Computed properties of MoW2Ge3Si3 (Amm2)

MoW2Ge3Si3 was modelled from WGeSi (Fmm2; itself made from WSi2 by substitution) by replacing 33.3% of the W by Mo in an ordered pattern.

How was it computed?
Structure relaxed by r2SCAN in our DFT code. Also run on that structure: the hybrid HSE06 (our DFT code). Relaxed separately: PBEsol (our DFT code).

Computing times, on virtual CPUs of a shared Intel Xeon server
Method | k-points | One run
r2SCAN (our DFT code) | 7×5×5 | 3.7 min on 1 CPU
r2SCAN (VASP) | 7×5×5 | not given
PBEsol (our DFT code) | 7×5×5 | 2.3 min on 1 CPU
r2SCAN+rVV10 (our DFT code) | 7×5×5 | 2.4 min on 1 CPU
HSE06 (our DFT code) | 7×5×5 | 1.8 min on 12 CPUs
One run is the wall time to compute the 18-atom cell from scratch, at fixed geometry with those k-points, plus any analysis of its bands, orbitals and charges, which differs between methods.

HSE06 tends to make a metal's bands too wide and its moments too large, so a GGA is often nearer to measurement. The density of states is a broadened average over interpolated bands, and can be 20% or more from the value at the Fermi level itself.

What does the calculation predict?
Property | r2SCAN | HSE06 | PBEsol
Formation energy (eV/atom) | −0.130 | n/a | −0.279
Volume per atom (Å³) | 14.22 | n/a | 14.10
Density of states within 0.4 eV of E_F (states/eV per atom) | 0.15 | 0.09 | 0.19

It has no band gap in r2SCAN, and the states at the Fermi level are mainly W d and Mo d. It has none in HSE06 either.

What is known of its stability?
At 0 K, the machine-learned potential PET-OMAD-S finds no imaginary vibration in a supercell of 36 atoms.

Where are the atoms?
{"space_group": "Amm2 (No. 38)", "abc_angstrom": [4.621, 13.868, 7.986], "angles": [90, 90, 90], "sites": [["Si", "2a", 0, 0, 0.6615], ["Si", "2b", 0.5, 0, 0.1616], ["Si", "4d", 0, 0.3361, 0.3385], ["Si", "4e", 0.5, 0.164, 0.3384], ["Ge", "2a", 0, 0, 0.3344], ["Ge", "2b", 0.5, 0, 0.8342], ["Ge", "4d", 0, 0.1695, 0.1657], ["Ge", "4e", 0.5, 0.331, 0.1648], ["W", "2a", 0, 0, 0.9958], ["W", "2b", 0.5, 0, 0.4959], ["W", "4e", 0.5, 0.1667, 0.0004], ["Mo", "4d", 0, 0.3334, 0.0004]]}